Relaxed structures: HgZnS2

In HgZnS2, every S atom was replaced by Se or Te. Each began in the structure of HgZnS2, and the atoms and the lattice relaxed within its symmetry.

HgZnS2 (P3m1), relaxed in HSE06 (our DFT code):
{"group": "P3m1", "cell": {"a": 3.995, "c": 13.237}, "sites": [["Hg", "1b", "1/3", "2/3", 0.4944], ["Hg", "1c", "2/3", "1/3", 0.7636], ["S", "1b", "1/3", "2/3", 0.1863], ["S", "1b", "1/3", "2/3", 0.685], ["S", "1c", "2/3", "1/3", 0.4169], ["S", "1c", "2/3", "1/3", 0.9548], ["Zn", "1b", "1/3", "2/3", 0.009], ["Zn", "1c", "2/3", "1/3", 0.24]]}

HgZnS2 (P3m1), relaxed in PBEsol (our DFT code):
{"group": "P3m1", "cell": {"a": 3.943, "c": 13.152}, "sites": [["Hg", "1b", "1/3", "2/3", 0.4949], ["Hg", "1c", "2/3", "1/3", 0.7655], ["S", "1b", "1/3", "2/3", 0.186], ["S", "1b", "1/3", "2/3", 0.6843], ["S", "1c", "2/3", "1/3", 0.4148], ["S", "1c", "2/3", "1/3", 0.956], ["Zn", "1b", "1/3", "2/3", 0.0094], ["Zn", "1c", "2/3", "1/3", 0.2391]]}

HgZnS2 (P3m1), relaxed in r2SCAN (our DFT code):
{"group": "P3m1", "cell": {"a": 3.968, "c": 13.28}, "sites": [["Hg", "1b", "1/3", "2/3", 0.4951], ["Hg", "1c", "2/3", "1/3", 0.7661], ["S", "1b", "1/3", "2/3", 0.1855], ["S", "1b", "1/3", "2/3", 0.684], ["S", "1c", "2/3", "1/3", 0.4138], ["S", "1c", "2/3", "1/3", 0.9562], ["Zn", "1b", "1/3", "2/3", 0.01], ["Zn", "1c", "2/3", "1/3", 0.2392]]}

HgZnS2 (P3m1), relaxed in vdW-DF3-opt1 (Quantum ESPRESSO):
{"group": "P3m1", "cell": {"a": 3.948, "c": 13.273}, "sites": [["Hg", "1b", "1/3", "2/3", 0.4954], ["Hg", "1c", "2/3", "1/3", 0.7671], ["S", "1b", "1/3", "2/3", 0.1853], ["S", "1b", "1/3", "2/3", 0.6837], ["S", "1c", "2/3", "1/3", 0.4129], ["S", "1c", "2/3", "1/3", 0.9566], ["Zn", "1b", "1/3", "2/3", 0.0101], ["Zn", "1c", "2/3", "1/3", 0.2388]]}

HgZnSe2 (P3m1), relaxed in HSE06 (our DFT code):
{"group": "P3m1", "cell": {"a": 4.187, "c": 13.838}, "sites": [["Hg", "1b", "1/3", "2/3", 0.4947], ["Hg", "1c", "2/3", "1/3", 0.7621], ["Se", "1b", "1/3", "2/3", 0.1867], ["Se", "1b", "1/3", "2/3", 0.6855], ["Se", "1c", "2/3", "1/3", 0.419], ["Se", "1c", "2/3", "1/3", 0.9535], ["Zn", "1b", "1/3", "2/3", 0.0079], ["Zn", "1c", "2/3", "1/3", 0.2406]]}

HgZnSe2 (P3m1), relaxed in vdW-DF3-opt1 (Quantum ESPRESSO):
{"group": "P3m1", "cell": {"a": 4.146, "c": 13.868}, "sites": [["Hg", "1b", "1/3", "2/3", 0.4953], ["Hg", "1c", "2/3", "1/3", 0.7651], ["Se", "1b", "1/3", "2/3", 0.1859], ["Se", "1b", "1/3", "2/3", 0.6844], ["Se", "1c", "2/3", "1/3", 0.4155], ["Se", "1c", "2/3", "1/3", 0.9553], ["Zn", "1b", "1/3", "2/3", 0.009], ["Zn", "1c", "2/3", "1/3", 0.2394]]}

HgZnTe2 (P3m1), relaxed in vdW-DF3-opt1 (Quantum ESPRESSO):
{"group": "P3m1", "cell": {"a": 4.448, "c": 14.795}, "sites": [["Hg", "1b", "1/3", "2/3", 0.496], ["Hg", "1c", "2/3", "1/3", 0.7618], ["Te", "1b", "1/3", "2/3", 0.1864], ["Te", "1b", "1/3", "2/3", 0.6854], ["Te", "1c", "2/3", "1/3", 0.42], ["Te", "1c", "2/3", "1/3", 0.952], ["Zn", "1b", "1/3", "2/3", 0.007], ["Zn", "1c", "2/3", "1/3", 0.2414]]}

HgZnSe2 (P3m1), held on the lattice of HgZnS2, relaxed in HSE06 (our DFT code):
{"group": "P3m1", "cell": {"a": 3.996, "c": 13.235}, "sites": [["Hg", "1b", "1/3", "2/3", 0.4956], ["Hg", "1c", "2/3", "1/3", 0.7658], ["Se", "1b", "1/3", "2/3", 0.1866], ["Se", "1b", "1/3", "2/3", 0.6852], ["Se", "1c", "2/3", "1/3", 0.4157], ["Se", "1c", "2/3", "1/3", 0.9563], ["Zn", "1b", "1/3", "2/3", 0.0074], ["Zn", "1c", "2/3", "1/3", 0.2375]]}

HgZnSe2 (P3m1), held on the lattice of HgZnS2, relaxed in PBEsol (our DFT code):
{"group": "P3m1", "cell": {"a": 3.943, "c": 13.152}, "sites": [["Hg", "1b", "1/3", "2/3", 0.4961], ["Hg", "1c", "2/3", "1/3", 0.7679], ["Se", "1b", "1/3", "2/3", 0.1862], ["Se", "1b", "1/3", "2/3", 0.6846], ["Se", "1c", "2/3", "1/3", 0.4134], ["Se", "1c", "2/3", "1/3", 0.9577], ["Zn", "1b", "1/3", "2/3", 0.0078], ["Zn", "1c", "2/3", "1/3", 0.2363]]}

HgZnSe2 (P3m1), held on the lattice of HgZnS2, relaxed in r2SCAN (our DFT code):
{"group": "P3m1", "cell": {"a": 3.968, "c": 13.28}, "sites": [["Hg", "1b", "1/3", "2/3", 0.4963], ["Hg", "1c", "2/3", "1/3", 0.7681], ["Se", "1b", "1/3", "2/3", 0.1858], ["Se", "1b", "1/3", "2/3", 0.6843], ["Se", "1c", "2/3", "1/3", 0.413], ["Se", "1c", "2/3", "1/3", 0.9573], ["Zn", "1b", "1/3", "2/3", 0.0083], ["Zn", "1c", "2/3", "1/3", 0.2369]]}

HgZnSe2 (P3m1), held on the lattice of HgZnS2, relaxed in vdW-DF3-opt1 (Quantum ESPRESSO):
{"group": "P3m1", "cell": {"a": 3.948, "c": 13.273}, "sites": [["Hg", "1b", "1/3", "2/3", 0.4966], ["Hg", "1c", "2/3", "1/3", 0.7693], ["Se", "1b", "1/3", "2/3", 0.1856], ["Se", "1b", "1/3", "2/3", 0.684], ["Se", "1c", "2/3", "1/3", 0.4118], ["Se", "1c", "2/3", "1/3", 0.9581], ["Zn", "1b", "1/3", "2/3", 0.0084], ["Zn", "1c", "2/3", "1/3", 0.2362]]}
